Monoclinic Sr2AuBiO6 from first principles

The starting structure is a calculated one from the Alexandria database (agm004987325).

VASP relaxed the cell in r2SCAN, with PBE PAW potentials (O, Sr_sv, Au, Bi_d), a 520 eV cutoff, Gaussian smearing of 0.02 eV. A copy was also relaxed with the hybrid HSE06 (VASP) and PBEsol (VASP).

Computing times, on virtual CPUs of a shared AMD EPYC server
Method | k-points | One run
r2SCAN (VASP) | 5×5×5 | not given
PBEsol (VASP) | 5×5×5 | not given
SCAN (GPAW) | 5×5×5 | 13 min on 4 CPUs
HSEsol (VASP) | 3×3×3 | not given
HSE06 (VASP) | 3×3×3 | not given
One run is the wall time to compute the 10-atom cell from scratch, at fixed geometry with those k-points, plus any analysis of its bands, orbitals and charges, which differs between methods. Semilocal runs correct the energies, forces and stresses of HSEsol (VASP) and HSE06 (VASP) for a coarse k-mesh, and a single run's time leaves them out.

Spin-orbit coupling is left out of the properties listed below, though the crystal holds Bi. The HSE06 k-mesh is coarse, which can put its gap about 0.05 eV off.

{"space_group": "C2/m (No. 12)", "abc_angstrom": [11.383, 5.598, 5.162], "angles": [90, 112.28, 90], "sites": [["O", "4i", 0.1849, 0, 0.2772], ["O", "8j", 0.4212, 0.2393, 0.1981], ["Sr", "4i", 0.739, 0, 0.2101], ["Au", "2d", 0, 0.5, 0.5], ["Bi", "2a", 0, 0, 0]]}

Property | r2SCAN | HSE06 | PBEsol
Band gap (eV) | 1.83 | 3.07 | 1.31
Formation energy (eV/atom) | −1.772 | −1.575 | −1.677
Volume per atom (Å³) | 15.22 | 15.14 | 15.05
Mean static permittivity | n/a | n/a | 16.7
Bulk modulus (GPa) | 104 | n/a | 101
Harmonic-mean hole mass (m_e) | 2.90 | 2.44 | 2.94

In r2SCAN the valence edge is mainly O p and Au d; the conduction edge is mainly O p and Bi s. In GPAW, PBEsol gives a band gap of 1.52 eV (while in VASP it gives 1.31 eV). TASK in the program GPAW has no result, as it didn't converge within the allowed steps.

At 0 K, PBEsol finds no imaginary vibration at the zone centre, though the machine-learned potential MACE-MPA-0 finds it unstable, with imaginary vibration in a supercell of 80 atoms (down to 38i cm⁻¹).